Relaxed structures: Li3Zn

In Li3Zn, one Zn atom in 8 was replaced by As, Sn or Bi. All runs used one cell of 32 atoms, in which the atoms and the lattice relaxed.

Li3Zn (Fm-3m), relaxed in r2SCAN (VASP) (doubtful):
{"group": "Fm-3m", "cell": {"a": 6.35}, "sites": [["Li", "4b", 0, 0, 0.5], ["Li", "8c", 0.25, 0.25, 0.25], ["Zn", "4a", 0, 0, 0]]}

Li3Zn (Fm-3m), relaxed in optB88-vdW (SIESTA):
{"group": "Fm-3m", "cell": {"a": 6.356}, "sites": [["Li", "4b", 0, 0, 0.5], ["Li", "8c", 0.25, 0.25, 0.25], ["Zn", "4a", 0, 0, 0]]}

As substituting for Zn in Li3Zn (Fm-3m), 1 in 8, relaxed in r2SCAN (VASP) (doubtful):
{"group": "Fm-3m", "cell": {"a": 12.643}, "sites": [["As", "4a", 0, 0, 0], ["Li", "8c", 0.25, 0.25, 0.25], ["Li", "24e", 0, 0, 0.2497], ["Li", "32f", 0.1198, 0.1198, 0.1198], ["Li", "32f", 0.1267, 0.1267, 0.3733], ["Zn", "4b", 0, 0, 0.5], ["Zn", "24d", 0, 0.25, 0.25]]}

As substituting for Zn in Li3Zn (Fm-3m), 1 in 8, relaxed in PBEsol (GPAW):
{"group": "Fm-3m", "cell": {"a": 12.657}, "sites": [["As", "4a", 0, 0, 0], ["Li", "8c", 0.25, 0.25, 0.25], ["Li", "24e", 0, 0, 0.2482], ["Li", "32f", 0.1209, 0.1209, 0.1209], ["Li", "32f", 0.126, 0.126, 0.374], ["Zn", "4b", 0, 0, 0.5], ["Zn", "24d", 0, 0.25, 0.25]]}

As substituting for Zn in Li3Zn (Fm-3m), 1 in 8, relaxed in optB88-vdW (SIESTA):
{"group": "Fm-3m", "cell": {"a": 12.648}, "sites": [["As", "4a", 0, 0, 0], ["Li", "8c", 0.25, 0.25, 0.25], ["Li", "24e", 0, 0, 0.2496], ["Li", "32f", 0.1216, 0.1216, 0.1216], ["Li", "32f", 0.1263, 0.1263, 0.3737], ["Zn", "4b", 0, 0, 0.5], ["Zn", "24d", 0, 0.25, 0.25]]}

Sn substituting for Zn in Li3Zn (Fm-3m), 1 in 8, relaxed in r2SCAN (VASP) (doubtful):
{"group": "Fm-3m", "cell": {"a": 12.766}, "sites": [["Li", "8c", 0.25, 0.25, 0.25], ["Li", "24e", 0, 0, 0.2414], ["Li", "32f", 0.1237, 0.1237, 0.3763], ["Li", "32f", 0.1271, 0.1271, 0.1271], ["Sn", "4a", 0, 0, 0], ["Zn", "4b", 0, 0, 0.5], ["Zn", "24d", 0, 0.25, 0.25]]}

Sn substituting for Zn in Li3Zn (Fm-3m), 1 in 8, relaxed in PBEsol (GPAW):
{"group": "Fm-3m", "cell": {"a": 12.779}, "sites": [["Li", "8c", 0.25, 0.25, 0.25], ["Li", "24e", 0, 0, 0.2416], ["Li", "32f", 0.1242, 0.1242, 0.3758], ["Li", "32f", 0.1273, 0.1273, 0.1273], ["Sn", "4a", 0, 0, 0], ["Zn", "4b", 0, 0, 0.5], ["Zn", "24d", 0, 0.25, 0.25]]}

Sn substituting for Zn in Li3Zn (Fm-3m), 1 in 8, relaxed in optB88-vdW (SIESTA):
{"group": "Fm-3m", "cell": {"a": 12.768}, "sites": [["Li", "8c", 0.25, 0.25, 0.25], ["Li", "24e", 0, 0, 0.2435], ["Li", "32f", 0.1246, 0.1246, 0.3754], ["Li", "32f", 0.1279, 0.1279, 0.1279], ["Sn", "4a", 0, 0, 0], ["Zn", "4b", 0, 0, 0.5], ["Zn", "24d", 0, 0.25, 0.25]]}

Bi substituting for Zn in Li3Zn (Fm-3m), 1 in 8, relaxed in r2SCAN (VASP) (doubtful):
{"group": "Fm-3m", "cell": {"a": 12.812}, "sites": [["Bi", "4a", 0, 0, 0], ["Li", "8c", 0.25, 0.25, 0.25], ["Li", "24e", 0, 0, 0.2448], ["Li", "32f", 0.126, 0.126, 0.374], ["Li", "32f", 0.1273, 0.1273, 0.1273], ["Zn", "4b", 0, 0, 0.5], ["Zn", "24d", 0, 0.25, 0.25]]}

Bi substituting for Zn in Li3Zn (Fm-3m), 1 in 8, relaxed in PBEsol (GPAW):
{"group": "Fm-3m", "cell": {"a": 12.816}, "sites": [["Bi", "4a", 0, 0, 0], ["Li", "8c", 0.25, 0.25, 0.25], ["Li", "24e", 0, 0, 0.2454], ["Li", "32f", 0.125, 0.125, 0.375], ["Li", "32f", 0.128, 0.128, 0.128], ["Zn", "4b", 0, 0, 0.5], ["Zn", "24d", 0, 0.25, 0.25]]}

Bi substituting for Zn in Li3Zn (Fm-3m), 1 in 8, relaxed in optB88-vdW (SIESTA):
{"group": "Fm-3m", "cell": {"a": 12.812}, "sites": [["Bi", "4a", 0, 0, 0], ["Li", "8c", 0.25, 0.25, 0.25], ["Li", "24e", 0, 0, 0.2465], ["Li", "32f", 0.125, 0.125, 0.375], ["Li", "32f", 0.1285, 0.1285, 0.1285], ["Zn", "4b", 0, 0, 0.5], ["Zn", "24d", 0, 0.25, 0.25]]}
